Relaxed structures: Ga4AlBP6

In Ga4AlBP6, every P atom was replaced by As or Sb. Each began in the structure of Ga4AlBP6, and the atoms and the lattice relaxed within its symmetry.

Ga4AlBSb6 (P3m1), relaxed in PBEsol (our DFT code):
{"group": "P3m1", "cell": {"a": 4.227, "c": 20.788}, "sites": [["Al", "1c", "2/3", "1/3", 0.6615], ["B", "1a", 0, 0, 0.3352], ["Ga", "1a", 0, 0, 0.8345], ["Ga", "1b", "1/3", "2/3", 0.0058], ["Ga", "1b", "1/3", "2/3", 0.489], ["Ga", "1c", "2/3", "1/3", 0.1771], ["Sb", "1a", 0, 0, 0.4445], ["Sb", "1a", 0, 0, 0.961], ["Sb", "1b", "1/3", "2/3", 0.1324], ["Sb", "1b", "1/3", "2/3", 0.6156], ["Sb", "1c", "2/3", "1/3", 0.3039], ["Sb", "1c", "2/3", "1/3", 0.7894]]}

Ga4AlBAs6 (P3m1), held on the lattice of Ga4AlBP6, relaxed in optB88-vdW (CP2K):
{"group": "P3m1", "cell": {"a": 3.805, "c": 18.679}, "sites": [["Al", "1c", "2/3", "1/3", 0.6608], ["As", "1a", 0, 0, 0.4443], ["As", "1a", 0, 0, 0.9603], ["As", "1b", "1/3", "2/3", 0.1329], ["As", "1b", "1/3", "2/3", 0.6167], ["As", "1c", "2/3", "1/3", 0.3052], ["As", "1c", "2/3", "1/3", 0.7872], ["B", "1a", 0, 0, 0.336], ["Ga", "1a", 0, 0, 0.833], ["Ga", "1b", "1/3", "2/3", 0.0063], ["Ga", "1b", "1/3", "2/3", 0.4897], ["Ga", "1c", "2/3", "1/3", 0.1777]]}
